Relaxed structures: C14H9I

Hydrostatic pressure was applied to C14H9I. The atoms and the lattice relaxed at each pressure.

C14H9I (Pnma), relaxed in r2SCAN+D3(BJ) (our DFT code):
{"group": "Pnma", "cell": {"a": 23.134, "b": 9.576, "c": 4.804}, "sites": [["C", "4c", 0.0423, 0.75, 0.8691], ["C", "4c", 0.1325, 0.75, 0.2547], ["C", "4c", 0.1565, 0.25, 0.7532], ["C", "4c", 0.1772, 0.75, 0.4555], ["C", "4c", 0.2152, 0.75, 0.6292], ["C", "4c", 0.241, 0.25, 0.3347], ["C", "8d", 0.0649, 0.6237, 0.9616], ["C", "8d", 0.1096, 0.624, 0.1535], ["C", "8d", 0.1773, 0.1245, 0.6468], ["C", "8d", 0.219, 0.1239, 0.4399], ["H", "4c", 0.1249, 0.25, 0.9198], ["H", "8d", 0.0475, 0.5255, 0.8874], ["H", "8d", 0.1267, 0.5258, 0.2288], ["H", "8d", 0.1613, 0.0259, 0.7263], ["H", "8d", 0.2351, 0.0257, 0.36], ["I", "4c", 0.0305, 0.25, 0.3922]]}

C14H9I (Pnma), relaxed in rVV10 (our DFT code):
{"group": "Pnma", "cell": {"a": 23.216, "b": 9.549, "c": 4.783}, "sites": [["C", "4c", 0.0411, 0.75, 0.8652], ["C", "4c", 0.1316, 0.75, 0.2546], ["C", "4c", 0.1556, 0.25, 0.7578], ["C", "4c", 0.1766, 0.75, 0.4563], ["C", "4c", 0.215, 0.75, 0.6305], ["C", "4c", 0.2407, 0.25, 0.3364], ["C", "8d", 0.0637, 0.6226, 0.9588], ["C", "8d", 0.1085, 0.6228, 0.1526], ["C", "8d", 0.1765, 0.1234, 0.6505], ["C", "8d", 0.2185, 0.1228, 0.4422], ["H", "4c", 0.1239, 0.25, 0.9264], ["H", "8d", 0.0462, 0.5235, 0.8839], ["H", "8d", 0.1255, 0.5236, 0.229], ["H", "8d", 0.1604, 0.0239, 0.7306], ["H", "8d", 0.2347, 0.0236, 0.3617], ["I", "4c", 0.0325, 0.25, 0.3995]]}

C14H9I (Pnma), relaxed in vdW-DF3-opt1 (Quantum ESPRESSO):
{"group": "Pnma", "cell": {"a": 23.013, "b": 9.403, "c": 4.739}, "sites": [["C", "4c", 0.0407, 0.75, 0.8571], ["C", "4c", 0.131, 0.75, 0.253], ["C", "4c", 0.1551, 0.25, 0.7651], ["C", "4c", 0.1762, 0.75, 0.4563], ["C", "4c", 0.2151, 0.75, 0.6319], ["C", "4c", 0.2405, 0.25, 0.3391], ["C", "8d", 0.0632, 0.6208, 0.9525], ["C", "8d", 0.108, 0.6211, 0.1498], ["C", "8d", 0.176, 0.1216, 0.6562], ["C", "8d", 0.2181, 0.1211, 0.4456], ["H", "4c", 0.1231, 0.25, 0.9377], ["H", "8d", 0.0455, 0.5195, 0.875], ["H", "8d", 0.1252, 0.5196, 0.2286], ["H", "8d", 0.1597, 0.0197, 0.7374], ["H", "8d", 0.2344, 0.0195, 0.3635], ["I", "4c", 0.0326, 0.25, 0.4094]]}

C14H9I (Pnma), relaxed in r2SCAN+D4+SOC (our DFT code):
{"group": "Pnma", "cell": {"a": 23.168, "b": 9.63, "c": 4.824}, "sites": [["C", "4c", 0.0427, 0.75, 0.8714], ["C", "4c", 0.1328, 0.75, 0.2549], ["C", "4c", 0.1566, 0.25, 0.7499], ["C", "4c", 0.1774, 0.75, 0.455], ["C", "4c", 0.2153, 0.75, 0.6286], ["C", "4c", 0.241, 0.25, 0.3334], ["C", "8d", 0.0653, 0.6244, 0.9633], ["C", "8d", 0.11, 0.6247, 0.1541], ["C", "8d", 0.1774, 0.1252, 0.6442], ["C", "8d", 0.2191, 0.1246, 0.4383], ["H", "4c", 0.125, 0.25, 0.9155], ["H", "8d", 0.0478, 0.5268, 0.8896], ["H", "8d", 0.127, 0.527, 0.2289], ["H", "8d", 0.1615, 0.0272, 0.7235], ["H", "8d", 0.2352, 0.027, 0.3588], ["I", "4c", 0.0301, 0.25, 0.3889]]}

C14H9I (Pnma), relaxed in HSE06+D3(BJ) (our DFT code):
{"group": "Pnma", "cell": {"a": 23.105, "b": 9.581, "c": 4.799}, "sites": [["C", "4c", 0.0419, 0.75, 0.8716], ["C", "4c", 0.1321, 0.75, 0.2557], ["C", "4c", 0.1561, 0.25, 0.7507], ["C", "4c", 0.1771, 0.75, 0.4566], ["C", "4c", 0.2151, 0.75, 0.6293], ["C", "4c", 0.2408, 0.25, 0.3347], ["C", "8d", 0.0646, 0.6242, 0.964], ["C", "8d", 0.1093, 0.6245, 0.1552], ["C", "8d", 0.177, 0.1249, 0.645], ["C", "8d", 0.2188, 0.1244, 0.4391], ["H", "4c", 0.1244, 0.25, 0.9168], ["H", "8d", 0.0472, 0.5261, 0.8899], ["H", "8d", 0.1264, 0.5264, 0.2304], ["H", "8d", 0.161, 0.0265, 0.7245], ["H", "8d", 0.235, 0.0264, 0.3596], ["I", "4c", 0.0305, 0.25, 0.3884]]}

C14H9I (Pnma), relaxed in vdW-DF2 (SIESTA):
{"group": "Pnma", "cell": {"a": 23.708, "b": 9.741, "c": 4.893}, "sites": [["C", "4c", 0.0417, 0.75, 0.862], ["C", "4c", 0.1321, 0.75, 0.2527], ["C", "4c", 0.1564, 0.25, 0.763], ["C", "4c", 0.1769, 0.75, 0.4553], ["C", "4c", 0.2153, 0.75, 0.6312], ["C", "4c", 0.2408, 0.25, 0.3384], ["C", "8d", 0.0643, 0.6221, 0.9567], ["C", "8d", 0.1092, 0.6224, 0.1512], ["C", "8d", 0.177, 0.1229, 0.6544], ["C", "8d", 0.2187, 0.1223, 0.4442], ["H", "4c", 0.1249, 0.25, 0.9326], ["H", "8d", 0.0468, 0.5226, 0.882], ["H", "8d", 0.1261, 0.5228, 0.2283], ["H", "8d", 0.161, 0.0232, 0.7348], ["H", "8d", 0.2347, 0.0228, 0.3632], ["I", "4c", 0.0317, 0.25, 0.4015]]}

C14H9I (Pnma), at 1.5 GPa, relaxed in r2SCAN+D3(BJ) (our DFT code):
{"group": "Pnma", "cell": {"a": 22.801, "b": 9.173, "c": 4.657}, "sites": [["C", "4c", 0.0404, 0.75, 0.8545], ["C", "4c", 0.1303, 0.75, 0.2578], ["C", "4c", 0.1549, 0.25, 0.78], ["C", "4c", 0.1757, 0.75, 0.4635], ["C", "4c", 0.215, 0.75, 0.6389], ["C", "4c", 0.2402, 0.25, 0.3479], ["C", "8d", 0.0627, 0.6181, 0.952], ["C", "8d", 0.1074, 0.6185, 0.1534], ["C", "8d", 0.1757, 0.1192, 0.6688], ["C", "8d", 0.2178, 0.1186, 0.455], ["H", "4c", 0.1232, 0.25, 0.9534], ["H", "8d", 0.0454, 0.5159, 0.8733], ["H", "8d", 0.1244, 0.5162, 0.2328], ["H", "8d", 0.1596, 0.0162, 0.7497], ["H", "8d", 0.2339, 0.0161, 0.3723], ["I", "4c", 0.0328, 0.25, 0.4174]]}

C14H9I (Pnma), at 1.5 GPa, relaxed in rVV10 (our DFT code):
{"group": "Pnma", "cell": {"a": 22.932, "b": 9.185, "c": 4.648}, "sites": [["C", "4c", 0.0395, 0.75, 0.8519], ["C", "4c", 0.1295, 0.75, 0.2586], ["C", "4c", 0.1543, 0.25, 0.783], ["C", "4c", 0.1751, 0.75, 0.4648], ["C", "4c", 0.2147, 0.75, 0.6403], ["C", "4c", 0.2402, 0.25, 0.3492], ["C", "8d", 0.0618, 0.6176, 0.9504], ["C", "8d", 0.1064, 0.6178, 0.1535], ["C", "8d", 0.1752, 0.1186, 0.6713], ["C", "8d", 0.2176, 0.118, 0.4567], ["H", "4c", 0.1226, 0.25, 0.958], ["H", "8d", 0.0444, 0.5148, 0.8709], ["H", "8d", 0.1234, 0.515, 0.2341], ["H", "8d", 0.159, 0.0151, 0.7529], ["H", "8d", 0.2337, 0.015, 0.3736], ["I", "4c", 0.0343, 0.25, 0.4231]]}

C14H9I (Pnma), at 1.5 GPa, relaxed in r2SCAN+D4+SOC (our DFT code):
{"group": "Pnma", "cell": {"a": 22.799, "b": 9.201, "c": 4.67}, "sites": [["C", "4c", 0.0406, 0.75, 0.8561], ["C", "4c", 0.1304, 0.75, 0.2585], ["C", "4c", 0.1549, 0.25, 0.7787], ["C", "4c", 0.1758, 0.75, 0.464], ["C", "4c", 0.2149, 0.75, 0.6394], ["C", "4c", 0.2403, 0.25, 0.3482], ["C", "8d", 0.0629, 0.6186, 0.9533], ["C", "8d", 0.1075, 0.6189, 0.1542], ["C", "8d", 0.1757, 0.1197, 0.6681], ["C", "8d", 0.2179, 0.119, 0.4551], ["H", "4c", 0.1231, 0.25, 0.9514], ["H", "8d", 0.0455, 0.5166, 0.8748], ["H", "8d", 0.1246, 0.5169, 0.2334], ["H", "8d", 0.1596, 0.017, 0.7489], ["H", "8d", 0.234, 0.0169, 0.3728], ["I", "4c", 0.0326, 0.25, 0.4157]]}

C14H9I (Pnma), at 1.5 GPa, relaxed in HSE06+D3(BJ) (our DFT code):
{"group": "Pnma", "cell": {"a": 22.717, "b": 9.157, "c": 4.652}, "sites": [["C", "4c", 0.0398, 0.75, 0.8552], ["C", "4c", 0.1299, 0.75, 0.2581], ["C", "4c", 0.1546, 0.25, 0.7793], ["C", "4c", 0.1755, 0.75, 0.4643], ["C", "4c", 0.2147, 0.75, 0.6394], ["C", "4c", 0.2401, 0.25, 0.3488], ["C", "8d", 0.0623, 0.6184, 0.9528], ["C", "8d", 0.1069, 0.6187, 0.1541], ["C", "8d", 0.1755, 0.1194, 0.6687], ["C", "8d", 0.2177, 0.1189, 0.4555], ["H", "4c", 0.1228, 0.25, 0.9525], ["H", "8d", 0.0449, 0.516, 0.8739], ["H", "8d", 0.124, 0.5164, 0.2338], ["H", "8d", 0.1593, 0.0163, 0.7496], ["H", "8d", 0.2339, 0.0163, 0.3729], ["I", "4c", 0.033, 0.25, 0.4164]]}

C14H9I (Pnma), at 1.5 GPa, relaxed in vdW-DF2 (SIESTA):
{"group": "Pnma", "cell": {"a": 23.487, "b": 9.384, "c": 4.72}, "sites": [["C", "4c", 0.0398, 0.75, 0.8508], ["C", "4c", 0.1297, 0.75, 0.2602], ["C", "4c", 0.1547, 0.25, 0.7913], ["C", "4c", 0.1753, 0.75, 0.4672], ["C", "4c", 0.2148, 0.75, 0.6446], ["C", "4c", 0.2403, 0.25, 0.3547], ["C", "8d", 0.0621, 0.6173, 0.9509], ["C", "8d", 0.1067, 0.6176, 0.1555], ["C", "8d", 0.1755, 0.1183, 0.6786], ["C", "8d", 0.2178, 0.1177, 0.4622], ["H", "4c", 0.1231, 0.25, 0.9674], ["H", "8d", 0.0447, 0.5143, 0.8716], ["H", "8d", 0.1236, 0.5147, 0.2375], ["H", "8d", 0.1594, 0.0149, 0.7607], ["H", "8d", 0.2337, 0.0146, 0.3784], ["I", "4c", 0.0337, 0.25, 0.4231]]}

C14H9I (Pnma), at 3 GPa, relaxed in r2SCAN+D3(BJ) (our DFT code):
{"group": "Pnma", "cell": {"a": 22.523, "b": 8.955, "c": 4.581}, "sites": [["C", "4c", 0.0392, 0.75, 0.8496], ["C", "4c", 0.1287, 0.75, 0.2657], ["C", "4c", 0.1539, 0.25, 0.8007], ["C", "4c", 0.1745, 0.75, 0.4744], ["C", "4c", 0.2146, 0.75, 0.6504], ["C", "4c", 0.2399, 0.25, 0.361], ["C", "8d", 0.0614, 0.615, 0.9507], ["C", "8d", 0.1057, 0.6153, 0.1591], ["C", "8d", 0.1747, 0.1163, 0.6868], ["C", "8d", 0.2171, 0.1156, 0.4691], ["H", "4c", 0.1221, 0.25, 0.9781], ["H", "8d", 0.0441, 0.5104, 0.8686], ["H", "8d", 0.1228, 0.5108, 0.2416], ["H", "8d", 0.1586, 0.0107, 0.7685], ["H", "8d", 0.2333, 0.0107, 0.3847], ["I", "4c", 0.0338, 0.25, 0.4312]]}

C14H9I (Pnma), at 3 GPa, relaxed in rVV10 (our DFT code):
{"group": "Pnma", "cell": {"a": 22.65, "b": 8.987, "c": 4.579}, "sites": [["C", "4c", 0.0384, 0.75, 0.8458], ["C", "4c", 0.128, 0.75, 0.2642], ["C", "4c", 0.1536, 0.25, 0.8018], ["C", "4c", 0.174, 0.75, 0.473], ["C", "4c", 0.2144, 0.75, 0.649], ["C", "4c", 0.2399, 0.25, 0.3596], ["C", "8d", 0.0605, 0.6147, 0.9476], ["C", "8d", 0.1049, 0.615, 0.1572], ["C", "8d", 0.1745, 0.1159, 0.687], ["C", "8d", 0.217, 0.1153, 0.4682], ["H", "4c", 0.122, 0.25, 0.981], ["H", "8d", 0.0432, 0.5098, 0.865], ["H", "8d", 0.1219, 0.5101, 0.2407], ["H", "8d", 0.1583, 0.0101, 0.7695], ["H", "8d", 0.2331, 0.0101, 0.3832], ["I", "4c", 0.0355, 0.25, 0.4363]]}

C14H9I (Pnma), at 3 GPa, relaxed in r2SCAN+D4+SOC (our DFT code):
{"group": "Pnma", "cell": {"a": 22.513, "b": 8.976, "c": 4.591}, "sites": [["C", "4c", 0.0394, 0.75, 0.8505], ["C", "4c", 0.1288, 0.75, 0.2659], ["C", "4c", 0.1538, 0.25, 0.7995], ["C", "4c", 0.1746, 0.75, 0.4746], ["C", "4c", 0.2146, 0.75, 0.6507], ["C", "4c", 0.24, 0.25, 0.3611], ["C", "8d", 0.0615, 0.6154, 0.9514], ["C", "8d", 0.1058, 0.6157, 0.1595], ["C", "8d", 0.1747, 0.1166, 0.6861], ["C", "8d", 0.2172, 0.1159, 0.469], ["H", "4c", 0.122, 0.25, 0.9764], ["H", "8d", 0.0442, 0.511, 0.8695], ["H", "8d", 0.123, 0.5114, 0.2418], ["H", "8d", 0.1586, 0.0113, 0.7676], ["H", "8d", 0.2334, 0.0113, 0.385], ["I", "4c", 0.0336, 0.25, 0.4303]]}

C14H9I (Pnma), at 3 GPa, relaxed in HSE06+D3(BJ) (our DFT code):
{"group": "Pnma", "cell": {"a": 22.399, "b": 8.936, "c": 4.58}, "sites": [["C", "4c", 0.0387, 0.75, 0.8501], ["C", "4c", 0.1282, 0.75, 0.2668], ["C", "4c", 0.1536, 0.25, 0.8022], ["C", "4c", 0.1743, 0.75, 0.4765], ["C", "4c", 0.2143, 0.75, 0.6525], ["C", "4c", 0.2399, 0.25, 0.3639], ["C", "8d", 0.061, 0.6151, 0.9516], ["C", "8d", 0.1053, 0.6155, 0.1604], ["C", "8d", 0.1746, 0.1163, 0.6887], ["C", "8d", 0.2172, 0.1158, 0.4716], ["H", "4c", 0.1216, 0.25, 0.9792], ["H", "8d", 0.0438, 0.5104, 0.869], ["H", "8d", 0.1224, 0.5109, 0.2434], ["H", "8d", 0.1583, 0.0107, 0.7704], ["H", "8d", 0.2334, 0.0107, 0.3874], ["I", "4c", 0.0339, 0.25, 0.4311]]}

C14H9I (Pnma), at 3 GPa, relaxed in vdW-DF2 (SIESTA):
{"group": "Pnma", "cell": {"a": 23.453, "b": 9.143, "c": 4.6}, "sites": [["C", "4c", 0.0384, 0.75, 0.843], ["C", "4c", 0.1282, 0.75, 0.2617], ["C", "4c", 0.154, 0.25, 0.8034], ["C", "4c", 0.1742, 0.75, 0.4702], ["C", "4c", 0.2146, 0.75, 0.647], ["C", "4c", 0.2399, 0.25, 0.3584], ["C", "8d", 0.0606, 0.6139, 0.9459], ["C", "8d", 0.1051, 0.6142, 0.1559], ["C", "8d", 0.1748, 0.115, 0.6875], ["C", "8d", 0.2172, 0.1145, 0.4667], ["H", "4c", 0.1225, 0.25, 0.9845], ["H", "8d", 0.0432, 0.5084, 0.8642], ["H", "8d", 0.122, 0.509, 0.2407], ["H", "8d", 0.1587, 0.0089, 0.7709], ["H", "8d", 0.233, 0.0088, 0.3806], ["I", "4c", 0.0353, 0.25, 0.4347]]}

C14H9I (Pnma), at 6 GPa, relaxed in r2SCAN+D3(BJ) (our DFT code):
{"group": "Pnma", "cell": {"a": 22.581, "b": 8.679, "c": 4.393}, "sites": [["C", "4c", 0.0377, 0.75, 0.8432], ["C", "4c", 0.1266, 0.75, 0.2741], ["C", "4c", 0.1526, 0.25, 0.8207], ["C", "4c", 0.173, 0.75, 0.4847], ["C", "4c", 0.2143, 0.75, 0.6584], ["C", "4c", 0.2393, 0.25, 0.3699], ["C", "8d", 0.0595, 0.6107, 0.9488], ["C", "8d", 0.1036, 0.6112, 0.1659], ["C", "8d", 0.1734, 0.1122, 0.7024], ["C", "8d", 0.2162, 0.1116, 0.4786], ["H", "4c", 0.1208, 0.25, 0.0048], ["H", "8d", 0.0422, 0.5031, 0.863], ["H", "8d", 0.1207, 0.5039, 0.2527], ["H", "8d", 0.1573, 0.0034, 0.7859], ["H", "8d", 0.2323, 0.0037, 0.391], ["I", "4c", 0.0353, 0.25, 0.445]]}

C14H9I (Pnma), at 6 GPa, relaxed in rVV10 (our DFT code):
{"group": "Pnma", "cell": {"a": 22.776, "b": 8.721, "c": 4.386}, "sites": [["C", "4c", 0.0371, 0.75, 0.8396], ["C", "4c", 0.126, 0.75, 0.2728], ["C", "4c", 0.1524, 0.25, 0.821], ["C", "4c", 0.1726, 0.75, 0.4836], ["C", "4c", 0.2141, 0.75, 0.6575], ["C", "4c", 0.2393, 0.25, 0.3687], ["C", "8d", 0.0588, 0.6108, 0.946], ["C", "8d", 0.1029, 0.611, 0.1642], ["C", "8d", 0.1732, 0.1121, 0.7024], ["C", "8d", 0.216, 0.1114, 0.4777], ["H", "4c", 0.1207, 0.25, 0.007], ["H", "8d", 0.0415, 0.503, 0.8596], ["H", "8d", 0.1198, 0.5034, 0.2523], ["H", "8d", 0.1571, 0.0032, 0.7867], ["H", "8d", 0.2321, 0.0034, 0.3894], ["I", "4c", 0.0365, 0.25, 0.4492]]}

C14H9I (Pnma), at 6 GPa, relaxed in vdW-DF3-opt1 (Quantum ESPRESSO):
{"group": "Pnma", "cell": {"a": 22.508, "b": 8.633, "c": 4.367}, "sites": [["C", "4c", 0.0364, 0.75, 0.8365], ["C", "4c", 0.125, 0.75, 0.2764], ["C", "4c", 0.1517, 0.25, 0.8293], ["C", "4c", 0.1718, 0.75, 0.4883], ["C", "4c", 0.2141, 0.75, 0.6623], ["C", "4c", 0.239, 0.25, 0.3736], ["C", "8d", 0.058, 0.6094, 0.9448], ["C", "8d", 0.1018, 0.6097, 0.1671], ["C", "8d", 0.1726, 0.1109, 0.7092], ["C", "8d", 0.2157, 0.1102, 0.4833], ["H", "4c", 0.1196, 0.25, 0.0184], ["H", "8d", 0.0407, 0.0002, 0.8552], ["H", "8d", 0.1191, 0.5004, 0.2578], ["H", "8d", 0.1563, 0.5002, 0.7944], ["H", "8d", 0.2321, 0.0001, 0.3933], ["I", "4c", 0.0365, 0.25, 0.4571]]}

C14H9I (Pnma), at 6 GPa, relaxed in r2SCAN+D4+SOC (our DFT code):
{"group": "Pnma", "cell": {"a": 22.512, "b": 8.695, "c": 4.411}, "sites": [["C", "4c", 0.0377, 0.75, 0.8427], ["C", "4c", 0.1265, 0.75, 0.2735], ["C", "4c", 0.1524, 0.25, 0.8196], ["C", "4c", 0.173, 0.75, 0.4845], ["C", "4c", 0.2143, 0.75, 0.6587], ["C", "4c", 0.2393, 0.25, 0.3703], ["C", "8d", 0.0594, 0.6111, 0.9483], ["C", "8d", 0.1035, 0.6114, 0.1651], ["C", "8d", 0.1734, 0.1125, 0.7021], ["C", "8d", 0.2161, 0.1119, 0.4787], ["H", "4c", 0.1206, 0.25, 0.0031], ["H", "8d", 0.0422, 0.5037, 0.8625], ["H", "8d", 0.1207, 0.5043, 0.2517], ["H", "8d", 0.1572, 0.0039, 0.7854], ["H", "8d", 0.2324, 0.0042, 0.3915], ["I", "4c", 0.0353, 0.25, 0.4457]]}

C14H9I (Pnma), at 6 GPa, relaxed in vdW-DF2 (SIESTA):
{"group": "Pnma", "cell": {"a": 23.358, "b": 8.871, "c": 4.427}, "sites": [["C", "4c", 0.037, 0.75, 0.8365], ["C", "4c", 0.126, 0.75, 0.2722], ["C", "4c", 0.1527, 0.25, 0.8271], ["C", "4c", 0.1726, 0.75, 0.4835], ["C", "4c", 0.2142, 0.75, 0.6585], ["C", "4c", 0.2393, 0.25, 0.371], ["C", "8d", 0.0587, 0.6099, 0.9446], ["C", "8d", 0.1028, 0.6102, 0.1645], ["C", "8d", 0.1735, 0.1112, 0.7068], ["C", "8d", 0.2162, 0.1107, 0.4798], ["H", "4c", 0.1213, 0.25, 0.0151], ["H", "8d", 0.0414, 0.5016, 0.8581], ["H", "8d", 0.1197, 0.5025, 0.2548], ["H", "8d", 0.1575, 0.002, 0.7923], ["H", "8d", 0.232, 0.0022, 0.3899], ["I", "4c", 0.0366, 0.25, 0.4501]]}
